Relaxed structures from a DFT study of Hf on Al's site in Y3Al5O12 (Ia-3d)

They can include metastable forms and reference structures, such as a clean host or a free molecule. Learned potentials proposed many of the starting structures, and made any amorphous part.

A periodic cell (Al19HfO48Y12, charge +1), relaxed in r2SCAN:
80
Lattice="6.0052 6.0052 -6.0052 6.0052 6.0052 6.0052 6.0052 -6.0052 -6.0052" pbc="T T T"
O 11.633 0.66 -10.118
Al 10.488 -0.002 -8.936
O 13.236 2.404 -8.632
O 9.355 1.22 -8.379
Al 12.008 2.993 -7.509
O 8.401 3.391 -7.218
O 7.784 -0.383 -6.617
O 6.665 -4.111 -6.386
O 11.403 1.777 -6.39
O 12.612 4.21 -6.377
Al 9 -1.502 -6.011
Al 6.007 0 -6.007
Y 8.997 1.5 -6.016
Al 9.082 4.482 -6.01
Y 14.931 4.479 -6.031
O 6.629 1.763 -5.643
O 10.216 -0.37 -5.407
O 13.775 6.369 -5.385
O 7.901 5.627 -5.348
O 8.411 -2.625 -4.783
O 14.41 2.63 -4.792
O 9.64 3.35 -4.788
Y 6.03 -2.92 -4.479
Al 6.01 2.93 -4.485
Y 12.002 2.99 -4.508
O 6.377 -0.6 -4.212
O 12.375 0.622 -4.244
O 11.629 5.396 -4.23
O 8.636 1.215 -3.61
O 15.403 4.794 -3.611
O 9.387 7.229 -3.602
O 4.789 2.373 -3.351
O 7.217 3.609 -3.392
O 13.226 8.403 -3.376
Y 10.484 -0.023 -3.088
Al 3.004 -3.003 -3.005
Y 4.508 0.01 -2.99
Al 7.508 0.004 -2.994
Al 3.004 3.002 -3.005
Al 9.009 3.003 -3.004
Al 10.511 6.001 -3.014
Y 13.512 5.996 -3.018
Y 7.532 6.029 -2.921
O 13.23 3.634 -2.658
O 4.792 -2.398 -2.632
O 10.801 2.397 -2.616
O 8.632 -1.223 -2.406
O 2.616 1.211 -2.398
O 9.381 4.791 -2.399
O 6.39 0.61 -1.779
O 5.642 5.384 -1.765
O 11.642 6.605 -1.796
Y 6.016 3.016 -1.5
Al 12.009 3.076 -1.525
Y 11.988 8.925 -1.528
O 8.379 2.656 -1.22
O 3.609 3.375 -1.217
O 9.607 8.629 -1.225
O 10.117 0.379 -0.661
O 4.244 -0.364 -0.623
O 7.801 6.375 -0.603
O 11.39 4.243 -0.365
Hf 0.001 0.001 -0.002
Al 6.007 0 -0.002
Y 3.087 1.527 0.021
Al 8.936 1.523 0.002
Y 9.022 4.507 0.008
Al 6.006 6.005 -0.002
Al 9.019 7.506 0.003
O 5.406 1.794 0.369
O 6.616 4.229 0.381
O 11.353 10.117 0.377
O 10.235 6.388 0.608
O 9.616 2.615 1.209
Al 6.011 3.013 1.499
O 8.662 4.787 2.371
O 4.784 3.601 2.624
Al 7.529 6.009 2.927
Al 3.005 3.003 3.001
O 6.385 5.348 4.109

A periodic cell (Al19HfO48Y12, charge -1), relaxed in r2SCAN:
80
Lattice="6.0052 6.0052 -6.0052 6.0052 6.0052 6.0052 6.0052 -6.0052 -6.0052" pbc="T T T"
O 11.621 0.661 -10.149
Al 10.497 0 -8.96
O 13.219 2.373 -8.658
O 9.364 1.219 -8.394
Al 12.014 2.992 -7.525
O 8.447 3.386 -7.224
O 7.785 -0.396 -6.623
O 6.673 -4.136 -6.404
O 11.406 1.774 -6.411
O 12.597 4.211 -6.403
Y 15.06 4.503 -6.129
Al 9.001 -1.513 -6.015
Al 12 0 -6.006
Y 9.002 1.493 -6.006
Al 9.069 4.488 -6.013
Al 12.024 5.989 -6.013
O 6.647 1.749 -5.638
O 10.221 -0.39 -5.433
O 7.88 5.614 -5.351
O 13.766 6.377 -5.376
O 8.384 -2.646 -4.81
O 14.435 2.63 -4.804
O 9.634 3.356 -4.793
Y 6.008 -2.978 -4.504
Y 12.019 2.988 -4.525
Al 6.058 2.868 -4.437
O 12.389 0.635 -4.264
O 6.371 -0.597 -4.23
O 11.62 5.396 -4.238
O 8.643 1.21 -3.595
O 15.4 4.793 -3.578
O 9.37 7.208 -3.639
O 7.248 3.58 -3.361
O 13.225 8.423 -3.381
O 4.817 2.339 -3.318
Y 10.513 -0.113 -2.97
Y 4.533 0 -2.992
Al 7.51 0 -3.017
Al 9.029 2.986 -2.999
Y 7.515 6.005 -2.985
Al 10.504 6.003 -3.021
Y 13.508 6.011 -3.023
O 13.234 3.624 -2.659
O 4.8 -2.398 -2.647
O 10.804 2.437 -2.626
O 8.573 -1.261 -2.447
O 2.656 1.237 -2.434
O 9.376 4.795 -2.405
O 6.406 0.601 -1.783
O 5.649 5.381 -1.781
O 11.627 6.584 -1.801
Y 6.011 3.02 -1.489
Al 12.016 3.057 -1.525
Y 11.902 9.049 -1.51
O 9.575 8.565 -1.269
O 8.351 2.693 -1.201
O 3.612 3.366 -1.219
O 10.094 0.568 -0.657
O 4.239 -0.36 -0.632
O 7.794 6.362 -0.606
O 11.392 4.232 -0.367
Y 3.035 1.506 -0.009
Al 8.88 1.574 0.04
Y 9.032 4.525 -0.006
Al 12.016 6.012 -0.022
Al 9.006 7.502 -0.008
O 5.414 1.783 0.351
O 6.611 4.228 0.386
O 10.24 6.398 0.594
O 11.367 10.086 0.56
O 9.588 2.651 1.231
Al 6.01 2.996 1.492
O 8.705 4.811 2.333
O 4.749 3.565 2.554
Al 7.585 6.051 2.861
Al 2.989 2.983 2.976
Al 8.996 3.013 3.012
Al 9.024 9.024 2.977
O 6.577 5.356 4.075
Hf 5.913 5.905 5.899

A periodic cell (Al19HfO48Y12, charge +1), relaxed in r2SCAN:
80
Lattice="6.0052 6.0052 -6.0052 6.0052 6.0052 6.0052 6.0052 -6.0052 -6.0052" pbc="T T T"
O 11.617 0.606 -10.235
Al 10.509 -0.001 -9.01
O 13.194 2.407 -8.66
O 9.399 1.222 -8.404
Al 11.99 3.003 -7.521
O 8.415 3.371 -7.219
O 7.824 -0.352 -6.601
O 6.598 -4.214 -6.378
O 11.394 1.789 -6.379
O 12.634 4.203 -6.409
Al 9.029 -1.492 -6.006
Al 6.049 0.011 -5.957
Al 12.001 -0.002 -6.003
Y 9.017 1.514 -5.987
Al 9 4.512 -6.006
Y 15.022 4.489 -6.029
O 6.629 1.8 -5.607
O 10.235 -0.363 -5.385
O 7.774 5.631 -5.402
O 13.83 6.355 -5.414
O 8.386 -2.603 -4.805
O 14.42 2.631 -4.797
O 9.605 3.422 -4.753
Y 5.996 -2.984 -4.518
Al 5.984 3 -4.495
Y 12.059 2.954 -4.524
O 11.781 5.319 -4.277
O 6.373 -0.609 -4.212
O 12.385 0.605 -4.219
O 9.238 7.273 -3.689
O 8.641 1.206 -3.613
O 15.404 4.781 -3.611
O 4.779 2.378 -3.367
O 7.189 3.596 -3.356
O 13.244 8.401 -3.378
Al 3.013 -2.999 -3.004
Al 8.965 -2.955 -3.017
Y 4.498 -0.002 -3.004
Al 7.507 -0.001 -3.005
Y 10.516 -0.001 -3.005
Al 3.013 2.997 -3.006
Al 8.965 2.953 -2.993
Y 7.395 6.004 -3.005
Hf 10.514 6.004 -3.006
Y 13.614 6.004 -3.005
O 4.779 -2.381 -2.643
O 10.793 2.424 -2.647
O 13.244 3.607 -2.632
O 8.642 -1.208 -2.398
O 2.628 1.213 -2.399
O 9.238 4.736 -2.321
O 6.373 0.606 -1.798
O 5.611 5.397 -1.78
O 11.78 6.689 -1.733
Y 5.996 2.981 -1.49
Al 12.018 3.004 -1.512
Y 12.058 9.053 -1.487
O 9.605 8.587 -1.257
O 8.385 2.601 -1.205
O 3.62 3.373 -1.215
O 4.22 -0.36 -0.581
O 10.235 0.361 -0.625
O 7.774 6.377 -0.608
O 11.414 4.256 -0.42
Al 6.049 -0.013 -0.052
Al 12 0 -0.007
Y 2.956 1.517 -0.049
Al 9.029 1.489 -0.004
Y 8.96 4.486 0.045
Al 9 7.496 -0.004
O 5.408 1.747 0.416
O 6.598 4.212 0.368
O 11.393 10.219 0.369
O 10.226 6.363 0.576
O 9.625 2.63 1.21
Al 6.013 2.999 1.508
O 8.633 4.79 2.394
O 4.788 3.579 2.642
Al 7.507 6.004 3
O 6.38 5.398 4.214

A periodic cell (Al19HfO48Y12, charge -1), relaxed in r2SCAN:
80
Lattice="6.0052 6.0052 -6.0052 6.0052 6.0052 6.0052 6.0052 -6.0052 -6.0052" pbc="T T T"
O 11.606 0.589 -10.242
Al 10.514 -0.007 -9.006
O 13.202 2.421 -8.631
O 9.419 1.228 -8.406
Al 11.987 3.002 -7.512
O 8.432 3.373 -7.218
O 7.828 -0.377 -6.579
O 6.594 -4.227 -6.382
O 11.396 1.792 -6.373
O 12.637 4.206 -6.415
Al 9.043 -1.498 -5.996
Al 6.056 -0.001 -5.952
Al 12.006 0.003 -5.993
Y 9.014 1.506 -5.998
Al 9.01 4.504 -5.999
Y 15.025 4.486 -6.003
O 6.632 1.783 -5.586
O 10.244 -0.368 -5.381
O 7.77 5.607 -5.423
O 13.835 6.365 -5.426
O 8.393 -2.59 -4.79
O 14.435 2.618 -4.786
O 9.614 3.421 -4.743
Y 6.011 -3.017 -4.511
Al 5.981 2.989 -4.492
Y 12.056 2.978 -4.503
O 11.81 5.32 -4.286
O 6.384 -0.616 -4.205
O 12.398 0.6 -4.211
O 9.216 7.279 -3.684
O 8.643 1.197 -3.609
O 15.422 4.763 -3.596
O 4.78 2.372 -3.361
O 7.195 3.569 -3.372
O 13.256 8.42 -3.389
Al 3.017 -3.002 -3.007
Al 8.97 -2.963 -3.009
Y 4.5 -0.006 -3.002
Al 7.513 -0.008 -3
Y 10.53 -0.006 -2.998
Al 8.967 2.948 -2.99
Al 3.017 2.987 -2.992
Y 7.418 5.998 -3.002
Hf 10.515 5.997 -2.999
Y 13.609 6 -3
O 4.78 -2.386 -2.636
O 10.784 2.409 -2.618
O 13.258 3.577 -2.606
O 8.643 -1.213 -2.389
O 2.634 1.204 -2.391
O 9.213 4.712 -2.31
O 6.383 0.597 -1.795
O 5.599 5.403 -1.762
O 11.809 6.674 -1.715
Y 6.013 3.001 -1.487
Al 12.016 3 -1.503
Y 12.057 9.016 -1.485
O 9.61 8.577 -1.254
O 8.391 2.574 -1.208
O 3.622 3.37 -1.205
O 4.238 -0.383 -0.583
O 10.244 0.354 -0.617
O 7.77 6.39 -0.577
O 11.414 4.252 -0.414
Al 6.055 -0.012 -0.046
Y 2.96 1.504 -0.006
Al 9.042 1.484 0
Y 8.963 4.484 0.017
Al 9.011 7.49 0.002
Al 12.005 11.992 -0.005
O 5.409 1.741 0.418
O 6.593 4.214 0.384
O 11.396 10.205 0.376
O 10.242 6.371 0.591
O 9.629 2.621 1.211
Al 6.011 2.99 1.509
O 8.639 4.787 2.401
O 4.782 3.58 2.629
Al 7.513 5.998 3.006
O 6.393 5.391 4.218

A periodic cell (Al19HfO48Y12, charge -1, atomic moments summing to 1.4 μB), relaxed in r2SCAN:
80
Lattice="6.0052 6.0052 -6.0052 6.0052 6.0052 6.0052 6.0052 -6.0052 -6.0052" pbc="T T T"
O 11.6 0.592 -10.246
Al 10.509 -0.001 -9.01
O 13.205 2.428 -8.63
O 9.412 1.232 -8.417
Al 11.985 3.006 -7.519
O 8.428 3.384 -7.23
O 7.815 -0.379 -6.584
O 6.589 -4.227 -6.392
O 11.395 1.797 -6.381
O 12.634 4.215 -6.43
Al 9.034 -1.491 -6.003
Al 6.046 0.002 -5.953
Al 12.002 0.011 -6.002
Y 8.997 1.506 -6.022
Al 9.009 4.509 -6.011
Y 15.006 4.496 -5.995
O 6.627 1.787 -5.584
O 10.238 -0.362 -5.387
O 7.772 5.609 -5.423
O 13.821 6.379 -5.431
O 8.384 -2.58 -4.794
O 14.433 2.622 -4.786
O 9.608 3.418 -4.759
Y 6.017 -3.024 -4.515
Al 5.98 2.997 -4.496
Y 12.066 2.984 -4.518
O 11.771 5.308 -4.313
O 6.374 -0.61 -4.204
O 12.392 0.604 -4.216
O 9.245 7.309 -3.705
O 8.64 1.2 -3.617
O 15.415 4.772 -3.599
O 4.777 2.383 -3.365
O 7.201 3.576 -3.387
O 13.246 8.421 -3.403
Al 8.967 -2.95 -3.01
Y 4.49 -0.002 -3.007
Al 7.509 -0.001 -3.005
Y 10.52 0 -3.006
Al 8.968 2.948 -3.001
Al 3.011 2.998 -2.993
Y 7.423 6.002 -3.003
Hf 10.512 6.003 -3.006
Y 13.582 6.006 -3.001
O 4.778 -2.385 -2.644
O 10.787 2.416 -2.634
O 13.246 3.587 -2.607
O 8.64 -1.202 -2.393
O 2.629 1.212 -2.399
O 9.248 4.698 -2.306
O 6.373 0.607 -1.805
O 5.594 5.41 -1.769
O 11.768 6.7 -1.698
Y 6.02 3.024 -1.499
Al 12.01 3.001 -1.507
Y 12.07 9.022 -1.49
O 9.606 8.592 -1.251
O 8.384 2.576 -1.216
O 3.616 3.373 -1.205
O 4.225 -0.366 -0.592
O 10.238 0.358 -0.622
O 7.772 6.401 -0.587
O 11.412 4.25 -0.413
Al 6.047 -0.004 -0.057
Y 2.941 1.516 -0.016
Al 9.034 1.487 -0.007
Y 8.948 4.488 0.011
Al 9.008 7.501 0.001
Al 12.002 11.996 -0.008
O 5.407 1.754 0.407
O 6.588 4.225 0.382
O 11.394 10.21 0.37
O 10.23 6.371 0.587
O 9.621 2.627 1.201
Al 6.005 3.002 1.502
O 8.633 4.791 2.395
O 4.782 3.586 2.63
Al 9.017 3.006 2.988
Al 7.511 6.004 3
O 6.386 5.4 4.211

A periodic cell (Al19HfO48Y12, atomic moments summing to 0.7 μB), relaxed in r2SCAN:
80
Lattice="6.0052 6.0052 -6.0052 6.0052 6.0052 6.0052 6.0052 -6.0052 -6.0052" pbc="T T T"
O 11.612 0.598 -10.245
Al 10.511 -0.004 -9.017
O 13.197 2.415 -8.653
O 9.412 1.228 -8.413
Al 11.988 3.003 -7.523
O 8.425 3.371 -7.225
O 7.827 -0.364 -6.599
O 6.596 -4.22 -6.389
O 11.395 1.79 -6.383
O 12.639 4.203 -6.418
Al 9.036 -1.493 -6.011
Al 6.054 0.004 -5.961
Al 12.005 -0.001 -6.007
Y 9.014 1.507 -6.001
Al 9.004 4.51 -6.011
Y 15.029 4.494 -6.026
O 6.628 1.792 -5.606
O 10.241 -0.366 -5.391
O 7.771 5.619 -5.421
O 13.835 6.361 -5.428
O 8.39 -2.597 -4.809
O 14.428 2.629 -4.801
O 9.609 3.42 -4.758
Y 6.004 -2.999 -4.527
Al 5.983 2.996 -4.502
Y 12.053 2.968 -4.519
O 11.802 5.322 -4.29
O 6.377 -0.612 -4.214
O 12.392 0.604 -4.223
O 9.219 7.28 -3.7
O 8.643 1.2 -3.62
O 15.416 4.77 -3.614
O 4.779 2.374 -3.373
O 7.193 3.581 -3.372
O 13.25 8.41 -3.391
Al 3.014 -2.999 -3.014
Al 8.964 -2.957 -3.023
Y 4.501 -0.006 -3.009
Al 7.51 -0.005 -3.011
Y 10.522 -0.004 -3.009
Al 8.965 2.949 -3.001
Al 3.015 2.993 -3.006
Y 7.413 5.998 -3.013
Hf 10.509 5.998 -3.014
Y 13.62 6.002 -3.009
O 4.78 -2.385 -2.648
O 10.788 2.417 -2.639
O 13.25 3.592 -2.628
O 8.642 -1.21 -2.4
O 2.631 1.208 -2.407
O 9.218 4.721 -2.318
O 6.379 0.604 -1.804
O 5.606 5.403 -1.78
O 11.801 6.684 -1.73
Y 6.005 2.995 -1.498
Al 12.017 3.004 -1.515
Y 12.061 9.04 -1.496
O 9.609 8.584 -1.267
O 8.389 2.587 -1.215
O 3.621 3.369 -1.216
O 4.231 -0.373 -0.59
O 10.242 0.36 -0.63
O 7.773 6.386 -0.597
O 11.411 4.255 -0.426
Al 6.055 -0.014 -0.056
Y 2.956 1.504 -0.039
Al 9.038 1.488 -0.009
Y 8.961 4.483 0.025
Al 9.006 7.497 -0.01
O 5.409 1.744 0.409
O 6.597 4.212 0.367
O 11.394 10.211 0.363
O 10.235 6.37 0.573
O 9.628 2.627 1.204
Al 6.014 2.995 1.501
O 8.638 4.791 2.389
O 4.784 3.579 2.626
Al 7.509 6 2.995
O 6.384 5.396 4.207
Al 5.999 5.996 5.992

A periodic cell (Al39HfO96Y24, charge +1), relaxed in r2SCAN:
160
Lattice="0 0 -12.0104 0 12.0104 0 12.0104 0 0" pbc="T T T"
Y 3.095 1.53 -11.982
Al 8.934 1.523 -12.004
Y 9.004 4.514 -12.006
O 5.405 1.796 -11.638
O 6.611 4.222 -11.639
O 0.621 7.766 -11.646
O 11.349 10.112 -11.635
O 7.766 0.364 -11.389
O 4.218 5.639 -11.405
O 10.228 6.385 -11.401
O 1.899 11.635 -11.349
O 9.615 2.62 -10.801
O 2.412 3.384 -10.782
O 8.401 8.639 -10.799
O 3.632 9.358 -10.793
Al 6.01 3.016 -10.503
Y 0.028 3.095 -10.48
Al 0.005 8.934 -10.487
Y 6 8.99 -10.501
O 0.371 5.406 -10.214
O 6.374 6.611 -10.222
O 5.625 11.401 -10.228
O 11.635 0.661 -10.111
O 3.384 1.229 -9.598
O 8.642 4.789 -9.615
O 2.63 7.224 -9.612
O 9.39 10.802 -9.616
O 7.224 2.398 -9.381
O 4.796 3.616 -9.373
O 10.793 8.379 -9.358
O 1.208 9.616 -9.391
Al 4.51 0.001 -9.005
Al 3.017 3.017 -8.993
Al 9.005 3.004 -9.007
Al 1.506 6.011 -8.995
Y 4.506 6.009 -8.999
Al 7.505 6.002 -9.007
Y 10.501 6.011 -8.989
Al 3.003 9.006 -9.007
Al 9.006 9.008 -9.005
Y 7.496 12.006 -9.004
Y 1.53 0.028 -8.915
Al 10.487 12.005 -8.934
O 1.228 2.413 -8.626
O 10.799 3.609 -8.639
O 4.789 8.405 -8.633
O 7.222 9.616 -8.642
O 9.357 1.218 -8.379
O 2.637 4.797 -8.394
O 8.633 7.221 -8.403
O 3.371 10.799 -8.401
O 5.639 0.605 -7.792
O 6.375 5.399 -7.792
O 0.37 6.612 -7.788
O 11.646 11.389 -7.766
Al 0 3.006 -7.5
Y 6.009 3.011 -7.504
Y 0.004 9.004 -7.496
Al 6.009 9.008 -7.505
O 3.616 2.638 -7.214
O 8.404 3.377 -7.221
O 2.394 8.643 -7.222
O 9.612 9.381 -7.224
O 1.795 0.372 -6.605
O 10.222 5.636 -6.61
O 4.218 6.376 -6.611
O 7.788 11.64 -6.611
O 11.401 1.782 -6.385
O 0.605 4.219 -6.372
O 6.611 7.792 -6.376
O 5.399 10.223 -6.374
Al 0 0 -6.005
Al 6.005 0 -6.005
Al 3.015 1.507 -6
Y 8.99 1.51 -6.01
Y 3.01 4.507 -6.001
Al 9.008 4.505 -6.001
Al 0 6.005 -6.005
Al 6.005 6.005 -6.005
Al 3.002 7.506 -6.009
Y 9 7.504 -6.008
Y 3.02 10.501 -6
Al 8.995 10.504 -6.01
O 6.611 1.788 -5.636
O 5.399 4.218 -5.634
O 11.405 7.792 -5.638
O 0.609 10.228 -5.625
O 4.222 0.371 -5.399
O 7.792 5.634 -5.399
O 1.787 6.375 -5.4
O 10.214 11.639 -5.405
O 2.398 2.63 -4.786
O 9.616 3.368 -4.788
O 3.606 8.633 -4.789
O 8.394 9.373 -4.796
Al 6.001 3.002 -4.505
Y 12.006 3.007 -4.514
Al -0.001 9.005 -4.51
Y 6.001 9 -4.506
O 0.364 0.622 -4.244
O 11.64 5.399 -4.222
O 5.634 6.611 -4.218
O 6.371 11.406 -4.218
O 8.639 1.211 -3.609
O 3.377 4.79 -3.606
O 9.372 7.214 -3.616
O 2.653 10.793 -3.631
O 4.788 2.395 -3.368
O 7.221 3.606 -3.377
O 1.211 8.401 -3.371
O 10.781 9.598 -3.384
Al 1.523 0.006 -3.076
Y 10.48 11.983 -3.095
Y 4.514 0.005 -3.006
Al 7.5 0 -3.005
Al 3.003 3.003 -3.004
Al 9.007 3.005 -3.003
Y 1.509 6 -3.021
Al 4.504 6.01 -3.002
Y 7.503 6.001 -3.011
Al 10.503 6 -3.015
Al 3.004 9.007 -3.003
Al 8.993 8.994 -3.017
O 1.217 3.631 -2.653
O 10.801 2.395 -2.619
O 7.214 8.395 -2.637
O 4.786 9.612 -2.629
O 2.62 1.209 -2.394
O 9.38 4.787 -2.398
O 3.367 7.222 -2.394
O 8.626 10.782 -2.412
O 0.375 11.35 -1.899
O 6.385 0.61 -1.782
O 5.636 5.4 -1.788
O 11.638 6.605 -1.796
Y 6.01 3.021 -1.509
Al 12.005 3.077 -1.523
Y 11.982 8.915 -1.53
Al 6 8.995 -1.506
O 8.378 2.653 -1.217
O 3.609 3.372 -1.211
O 9.598 8.626 -1.228
O 2.394 9.391 -1.208
O 10.111 0.376 -0.661
O 1.782 5.625 -0.609
O 7.792 6.372 -0.605
O 4.245 11.646 -0.621
O 0.661 1.899 -0.375
O 11.389 4.245 -0.364
O 5.399 7.789 -0.37
O 6.605 10.215 -0.372
Hf 0 0 0
Al 6.005 0 0
Al 3.006 4.51 0.001
Al 0 6.005 0
Al 6.005 6.005 0
Y 3.006 7.496 -0.004
Al 9.004 7.5 0
Al 3.076 10.487 -0.006
Y 8.915 10.48 -0.028

A periodic cell (Al39HfO96Y24, charge -1), relaxed in r2SCAN:
160
Lattice="0 0 -12.0104 0 12.0104 0 12.0104 0 0" pbc="T T T"
Y 3.042 1.516 -12.001
Al 8.876 1.584 -11.968
Al 3.003 4.512 -12.008
Y 9.007 4.535 -12.001
Al 5.998 6.014 -12.007
Al 8.995 7.506 -11.998
Al 3.067 10.501 -12.009
O 5.396 1.8 -11.64
O 6.594 4.232 -11.629
O 0.633 7.754 -11.628
O 7.754 0.383 -11.378
O 4.213 5.646 -11.405
O 10.223 6.39 -11.386
O 11.372 10.098 -11.438
O 1.886 11.631 -11.335
O 9.578 2.668 -10.772
O 2.416 3.384 -10.782
O 8.417 8.641 -10.788
O 3.63 9.36 -10.788
Y 0.009 3.042 -10.496
Al 5.999 3.015 -10.505
Y 6.038 9.019 -10.521
Al 0.042 8.876 -10.427
O 0.37 5.397 -10.21
O 6.373 6.618 -10.219
O 5.621 11.4 -10.229
O 11.632 0.676 -10.125
O 3.383 1.229 -9.595
O 8.635 4.802 -9.594
O 2.633 7.215 -9.602
O 9.398 10.797 -9.57
O 7.214 2.408 -9.378
O 4.791 3.618 -9.372
O 10.807 8.338 -9.312
O 1.239 9.578 -9.343
Y 1.515 0.009 -8.969
Al 4.512 0.003 -9.007
Al 3.013 3.013 -8.998
Al 8.999 3.01 -8.99
Al 1.505 5.999 -8.996
Y 4.504 6.013 -9.008
Al 7.501 6.014 -9.002
Y 10.503 6.002 -8.984
Al 3.02 9 -9.001
Al 9.018 9.013 -9.01
Y 7.517 11.991 -9.028
Al 10.501 0.002 -8.943
O 1.229 2.416 -8.627
O 10.797 3.61 -8.628
O 4.799 8.4 -8.637
O 7.226 9.614 -8.633
O 9.36 1.222 -8.381
O 2.639 4.791 -8.392
O 8.628 7.223 -8.391
O 3.382 10.797 -8.401
O 5.646 0.605 -7.797
O 6.37 5.401 -7.794
O 0.381 6.595 -7.779
O 11.659 11.389 -7.77
Al 0.002 3.004 -7.499
Y 6.012 3.002 -7.506
Y 0.01 9.008 -7.475
Al 6.012 9.006 -7.509
O 3.618 2.639 -7.22
O 8.4 3.373 -7.211
O 2.416 8.635 -7.209
O 9.617 9.368 -7.213
O 1.8 0.37 -6.614
O 10.222 5.632 -6.607
O 4.217 6.371 -6.61
O 7.793 11.636 -6.603
O 11.399 1.781 -6.389
O 0.605 4.214 -6.365
O 6.602 7.786 -6.379
O 5.403 10.222 -6.379
Al 6.014 0.004 -6.013
Al 3.014 1.506 -6.012
Y 9.019 1.49 -5.973
Y 3.002 4.504 -5.998
Al 9.006 4.502 -5.999
Al 0.004 5.998 -5.996
Al 6.001 6.002 -6.009
Al 3.009 7.502 -5.996
Y 9.003 7.504 -6.007
Y 3.026 10.504 -6.009
Al 9.003 10.498 -6.004
Al 12.008 12.007 -5.997
O 6.617 1.792 -5.637
O 5.4 4.217 -5.639
O 11.421 7.782 -5.64
O 0.624 10.223 -5.62
O 4.232 0.381 -5.416
O 7.785 5.631 -5.409
O 1.791 6.374 -5.393
O 10.226 11.618 -5.417
O 2.408 2.633 -4.796
O 9.614 3.378 -4.785
O 3.62 8.629 -4.787
O 8.369 9.361 -4.809
Al 6.014 3.009 -4.509
Y 11.991 2.983 -4.494
Al 0.012 8.996 -4.504
Y 6.003 9.003 -4.507
O 0.383 0.633 -4.256
O 11.636 5.407 -4.218
O 5.631 6.602 -4.225
O 6.37 11.422 -4.229
O 2.699 10.807 -3.673
O 8.642 1.223 -3.593
O 3.372 4.8 -3.611
O 9.36 7.201 -3.641
O 4.801 2.417 -3.376
O 7.223 3.62 -3.383
O 1.223 8.418 -3.369
O 10.755 9.566 -3.444
Al 1.584 0.043 -3.134
Y 4.535 0.01 -3.003
Al 7.506 0.013 -3.015
Al 3.01 3.021 -3.011
Al 9.012 3.001 -2.992
Y 1.489 6.038 -2.992
Al 4.501 6.012 -3.005
Y 7.504 6.003 -3.008
Al 10.497 6.006 -3.008
Al 3.001 9.019 -2.998
Al 8.986 8.987 -3.024
Y 10.512 11.895 -2.957
O 1.222 3.629 -2.65
O 10.797 2.442 -2.612
O 7.201 8.369 -2.65
O 4.797 9.618 -2.643
O 2.668 1.239 -2.431
O 9.367 4.798 -2.393
O 3.377 7.226 -2.396
O 8.566 10.756 -2.444
O 0.572 11.373 -1.913
O 6.39 0.625 -1.787
O 5.631 5.404 -1.789
O 11.618 6.594 -1.785
Y 6.001 3.027 -1.507
Al 0.002 3.067 -1.51
Al 6.006 9.003 -1.513
Y 11.894 9.053 -1.499
O 9.566 8.567 -1.255
O 8.338 2.699 -1.203
O 3.61 3.382 -1.213
O 2.442 9.398 -1.214
O 10.098 0.572 -0.638
O 1.781 5.621 -0.611
O 7.781 6.37 -0.589
O 4.241 11.659 -0.621
O 0.676 1.886 -0.379
O 11.388 4.241 -0.352
O 5.407 7.793 -0.375
O 6.593 10.226 -0.392
Y 9.053 10.512 -0.116
Hf 11.926 11.926 -0.085
Al 12.006 6.014 -0.003
Y 2.983 7.517 -0.02
Al 6.014 12.008 -0.004

A periodic cell (Al19HfO48Y12, charge +1), relaxed in HSE06:
80
Lattice="6.0052 6.0052 -6.0052 6.0052 6.0052 6.0052 6.0052 -6.0052 -6.0052" pbc="T T T"
O 11.64 0.664 -10.104
Al 10.489 -0.002 -8.933
O 13.232 2.408 -8.636
O 9.35 1.214 -8.377
Al 12.006 2.993 -7.509
O 8.405 3.387 -7.213
O 7.788 -0.379 -6.616
O 6.671 -4.096 -6.379
O 11.403 1.781 -6.386
O 12.611 4.205 -6.372
Al 9 -1.502 -6.013
Al 6.007 0 -6.007
Y 8.994 1.501 -6.018
Al 9.086 4.483 -6.01
Y 14.924 4.479 -6.037
O 6.629 1.763 -5.647
O 10.212 -0.364 -5.408
O 13.774 6.366 -5.386
O 7.915 5.634 -5.343
O 8.415 -2.629 -4.787
O 14.409 2.637 -4.796
O 9.642 3.345 -4.793
Y 6.036 -2.913 -4.479
Al 6.009 2.926 -4.485
Y 12 2.987 -4.508
O 6.372 -0.599 -4.207
O 12.371 0.621 -4.244
O 11.633 5.397 -4.226
O 8.643 1.211 -3.61
O 15.399 4.799 -3.608
O 9.383 7.225 -3.599
O 7.212 3.607 -3.388
O 13.222 8.402 -3.37
O 4.793 2.371 -3.345
Y 10.483 -0.029 -3.095
Al 3.004 -3.003 -3.005
Y 4.506 0.012 -2.988
Al 7.508 0.005 -2.995
Al 3.004 3.003 -3.005
Al 9.009 3.003 -3.004
Al 10.51 6 -3.014
Y 13.514 5.993 -3.021
Y 7.533 6.035 -2.914
O 13.225 3.635 -2.664
O 4.796 -2.397 -2.638
O 10.806 2.399 -2.62
O 8.636 -1.22 -2.409
O 2.619 1.206 -2.401
O 9.375 4.795 -2.399
O 6.386 0.609 -1.783
O 5.646 5.384 -1.765
O 11.648 6.605 -1.802
Y 6.018 3.018 -1.501
Al 12.009 3.079 -1.524
Y 11.982 8.919 -1.528
O 8.377 2.662 -1.215
O 3.609 3.369 -1.213
O 9.604 8.634 -1.221
O 10.104 0.373 -0.666
O 4.244 -0.36 -0.623
O 7.807 6.37 -0.602
O 11.39 4.243 -0.361
Hf 0.001 0 -0.001
Al 6.007 0 -0.002
Y 3.095 1.528 0.028
Al 8.932 1.523 0.001
Y 9.024 4.506 0.01
Al 6.006 6.006 -0.002
Al 9.019 7.507 0.004
O 5.407 1.8 0.363
O 6.615 4.225 0.378
O 11.348 10.102 0.37
O 10.231 6.384 0.608
O 9.613 2.619 1.204
Al 6.012 3.013 1.5
O 8.668 4.791 2.369
O 4.787 3.598 2.627
Al 7.529 6.008 2.924
Al 3.004 3.003 3.001
O 6.378 5.342 4.095
